Relaxed structures: Ge2S3Se

In a sheet of Ge2S3Se, one S atom in 18 (site 2 of 3) was replaced by Cl or Te. All runs used one cell of 36 atoms, in which the atoms and the in-plane lattice relaxed.

A sheet of Ge2S3Se, relaxed in PBE (GPAW):
36
Lattice="6.0362 10.4731 0 -12.0724 0 0 0 0 15.9237" pbc="T T F"
Se -7.064 1.746 6.492
Se -1.028 1.746 6.492
Se -7.064 5.237 6.492
Se -1.028 5.237 6.492
Se -1.028 8.728 6.492
Se 5.008 8.728 6.492
S -10.1 0 6.658
S -4.064 0 6.658
S -4.064 3.491 6.658
S 1.972 3.491 6.658
S -4.064 6.982 6.658
S 1.972 6.982 6.658
Ge -6.05 0 8.037
Ge -0.014 0 8.037
Ge -9.096 1.746 8.037
Ge -3.06 1.746 8.037
Ge -6.05 3.491 8.037
Ge -0.014 3.491 8.037
Ge -3.06 5.237 8.037
Ge 2.976 5.237 8.037
Ge -6.05 6.982 8.037
Ge -0.014 6.982 8.037
Ge -3.06 8.728 8.037
Ge 2.976 8.728 8.037
S -8.073 0 9.42
S -2.037 0 9.42
S -5.059 1.746 9.431
S 0.978 1.746 9.431
S -8.073 3.491 9.42
S -2.037 3.491 9.42
S -5.059 5.237 9.431
S 0.978 5.237 9.431
S -2.037 6.982 9.42
S 3.999 6.982 9.42
S -5.059 8.728 9.431
S 0.978 8.728 9.431

A sheet of Ge2S3Se, relaxed in LDA (CP2K):
36
Lattice="5.8946 10.2281 0 -11.7892 0 0 0 0 15.9237" pbc="T T F"
Se -6.896 1.705 6.509
Se -1.002 1.705 6.509
Se -6.896 5.114 6.509
Se -1.002 5.114 6.509
Se -1.002 8.523 6.509
Se 4.893 8.523 6.509
S -9.865 0 6.674
S -3.971 0 6.674
S -3.971 3.409 6.674
S 1.924 3.409 6.674
S -3.971 6.819 6.674
S 1.924 6.819 6.674
Ge -5.908 0 8.038
Ge -0.013 0 8.038
Ge -8.883 1.705 8.035
Ge -2.988 1.705 8.035
Ge -5.908 3.409 8.038
Ge -0.013 3.409 8.038
Ge -2.988 5.114 8.035
Ge 2.906 5.114 8.035
Ge -5.908 6.819 8.038
Ge -0.013 6.819 8.038
Ge -2.988 8.523 8.035
Ge 2.906 8.523 8.035
S -7.884 0 9.404
S -1.989 0 9.404
S -4.941 1.705 9.416
S 0.954 1.705 9.416
S -7.884 3.409 9.404
S -1.989 3.409 9.404
S -4.941 5.114 9.416
S 0.954 5.114 9.416
S -1.989 6.819 9.404
S 3.905 6.819 9.404
S -4.941 8.523 9.416
S 0.954 8.523 9.416

Cl substituting for S (site 2 of 3) in a sheet of Ge2S3Se, 1 in 18, relaxed in PBE (GPAW):
36
Lattice="6.0403 10.5374 0 -12.0806 0 0 0 0 15.9237" pbc="T T F"
Se -1.022 1.755 6.485
Se -7.091 5.251 6.481
Se -1.05 5.286 6.481
Se 5.018 8.783 6.485
S -4.027 0 6.624
Se -7.098 1.722 6.559
S 1.957 3.554 6.606
S -4.083 6.984 6.606
Se -1.057 8.815 6.559
S -10.05 0 6.724
S -4.059 3.495 6.652
S 1.981 7.042 6.652
Ge -5.922 0 8.016
Ge -3.04 1.761 8.033
Ge -9.18 1.896 7.971
Ge -6.05 3.517 8.049
Ge -0.036 3.531 8.024
Ge -3.068 5.238 8.029
Ge 2.973 5.299 8.029
Ge -6.077 7.007 8.024
Ge -0.01 7.02 8.049
Ge -3.139 8.641 7.971
Ge 3.001 8.776 8.033
Ge -0.013 0 8.05
S -2.044 0 9.419
S -5.032 1.745 9.437
S 1.001 1.777 9.426
S -8.124 3.514 9.412
S -2.047 3.512 9.422
S -5.056 5.263 9.427
S 0.984 5.274 9.427
S -2.083 7.023 9.412
S 3.994 7.025 9.422
S -5.039 8.76 9.426
S 1.009 8.792 9.437
Cl -8.055 0 9.591

Cl substituting for S (site 2 of 3) in a sheet of Ge2S3Se, 1 in 18, relaxed in LDA (CP2K):
36
Lattice="5.898 10.2836 0 -11.7961 0 0 0 0 15.9237" pbc="T T F"
Se -0.996 1.713 6.507
Se -6.921 5.126 6.503
Se -1.023 5.158 6.503
Se 4.902 8.571 6.507
S -3.929 0 6.637
Se -6.928 1.685 6.568
S 1.91 3.466 6.629
S -3.988 6.818 6.629
Se -1.03 8.599 6.568
S -9.818 0 6.733
S -3.963 3.412 6.669
S 1.935 6.871 6.669
Ge -5.783 0 7.999
Ge -2.969 1.72 8.033
Ge -8.959 1.841 7.97
Ge -5.908 3.433 8.05
Ge -0.034 3.444 8.03
Ge -2.995 5.115 8.03
Ge 2.903 5.169 8.03
Ge -5.932 6.84 8.03
Ge -0.01 6.851 8.05
Ge -3.061 8.442 7.97
Ge 2.929 8.564 8.033
Ge -0.014 0 8.053
S -1.999 0 9.403
S -4.92 1.7 9.415
S 0.979 1.731 9.411
S -7.929 3.423 9.395
S -1.999 3.428 9.407
S -4.936 5.137 9.413
S 0.962 5.147 9.413
S -2.031 6.86 9.395
S 3.899 6.855 9.407
S -4.919 8.553 9.411
S 0.978 8.584 9.415
Cl -7.878 0 9.564

Te substituting for S (site 2 of 3) in a sheet of Ge2S3Se, 1 in 18, relaxed in PBE (GPAW):
36
Lattice="6.0696 10.5287 0 -12.1393 0 0 0 0 15.9237" pbc="T T F"
Se -7.113 1.735 6.54
Se -1.028 1.751 6.46
Se -7.105 5.253 6.461
Se -1.035 5.276 6.461
Se -1.044 8.794 6.54
Se 5.041 8.778 6.46
S -4.089 0 6.647
S -4.092 3.507 6.627
S 1.984 3.507 6.645
S -4.086 7.022 6.645
S 1.978 7.021 6.627
S -10.141 0 6.701
Ge -0.014 0 8.018
Ge -3.055 1.764 8.008
Ge -6.082 3.51 8.022
Ge -0.032 3.525 8.004
Ge -3.08 5.241 8.009
Ge 2.989 5.287 8.009
Ge -6.102 7.004 8.004
Ge -0.012 7.019 8.022
Ge 3.015 8.765 8.008
Ge -6.012 0 8.075
Ge -9.183 1.816 8.071
Ge -3.114 8.713 8.071
S -2.037 0 9.385
S -5.014 1.779 9.426
S 0.926 1.802 9.421
S -2.047 3.51 9.383
S -8.134 3.581 9.413
S -5.092 5.255 9.396
S 0.978 5.273 9.396
S -2.064 6.947 9.413
S 4.022 7.019 9.383
S -5.143 8.726 9.421
S 1.055 8.749 9.426
Te -8.118 0 9.852

Te substituting for S (site 2 of 3) in a sheet of Ge2S3Se, 1 in 18, relaxed in LDA (CP2K):
36
Lattice="5.9305 10.2798 0 -11.8609 0 0 0 0 15.9237" pbc="T T F"
Se -1.001 1.707 6.476
Se -6.941 5.124 6.478
Se -1.01 5.155 6.478
Se 4.93 8.573 6.476
Se -6.951 1.691 6.562
S -4.003 3.423 6.642
S 1.928 6.857 6.642
Se -1.021 8.588 6.562
S -9.907 0 6.722
S -3.995 0 6.661
S 1.936 3.426 6.659
S -3.994 6.854 6.659
Ge -0.012 0 8.023
Ge -2.983 1.722 8.002
Ge -5.942 3.426 8.027
Ge -0.031 3.444 8.004
Ge -3.012 5.116 8.003
Ge 2.919 5.164 8.003
Ge -5.961 6.836 8.004
Ge -0.012 6.854 8.027
Ge 2.947 8.558 8.002
Ge -5.869 0 8.079
Ge -8.974 1.775 8.069
Ge -3.044 8.505 8.069
S -1.989 0 9.367
S -4.894 1.737 9.409
S 0.906 1.763 9.404
S -2.002 3.427 9.363
S -7.952 3.499 9.394
S -4.975 5.13 9.381
S 0.956 5.15 9.381
S -2.021 6.781 9.394
S 3.929 6.852 9.363
S -5.024 8.516 9.404
S 1.037 8.543 9.409
Te -7.935 0 9.848
